Sc2InBiO6 (Cm)

Sc2InBiO6 was modelled from ScAlO3 (C2/m; itself made from Al2O3 by substitution) by replacing 50% of the Al by Ga in an ordered pattern, then replacing Al by In, then replacing Ga by Bi.

Method
The geometry is from PBEsol (VASP, 520 eV cutoff) under symmetry constraints. Single-point runs followed with the hybrid HSE06 (VASP). Values from the machine-learned potential SevenNet-0 follow a separate relaxation.

Computing times, on virtual CPUs of a shared server
Method | k-points | One run
PBEsol (VASP) | 7×4×7 | not given
SCAN (GPAW) | 7×4×7 | 24 min on 8 CPUs
HSE06 (VASP) | 4×2×4 | not given
SevenNet-0 | n/a | under 1 s on 1 CPU
One run is the wall time to compute the 10-atom cell from scratch, at fixed geometry with those k-points, plus any analysis of its bands, orbitals and charges, which differs between methods.

An atom moved by 0.9 Å as the cell relaxed, so its bonds may not be those that it was built with. The cell's proportions changed by 35% as it relaxed. Spin-orbit coupling is left out of the properties listed below, though the crystal holds Bi. In PBEsol, the conduction edge lies off the points of symmetry and was only roughly located, which at times puts the electron mass 10% or more off. In PBEsol, the valence edge lies off the points of symmetry and was only roughly located, which at times puts the hole mass 10% or more off.

Structure
Monoclinic, Cm (No. 8), with a = 12.775 Å, b = 3.284 Å, c = 6.778 Å, β = 117.7°
O 2a (0.7783, 0, 0.874), 2a (0.2157, 0, 0.161), 2a (0.5237, 0, 0.746), 2a (0.4689, 0, 0.107), 2a (0.1334, 0, 0.478), 2a (0.8295, 0, 0.546)
Bi 2a (0.8930, 0, 0.235)
In 2a (0.1359, 0, 0.801)
Sc 2a (0.6573, 0, 0.310), 2a (0.3644, 0, 0.742)

Stability
At 0 K, SevenNet-0 finds a vibration that is very soft or unstable.

Properties
Property | Method and value
Band gap (eV) | PBEsol gives 2.39, HSE06 gives 3.47
Formation energy (eV/atom) | PBEsol gives −2.488, SevenNet-0 gives −2.438
Volume per atom (Å³) | PBEsol gives 12.59, SevenNet-0 gives 13.09
Bulk modulus (GPa) | SevenNet-0 gives 112
Harmonic-mean electron mass (m_e) | PBEsol gives 1.456
Harmonic-mean hole mass (m_e) | PBEsol gives 1.69

In PBEsol the gap is indirect; the valence edge is mainly O p; the conduction edge is mainly Bi p and O p.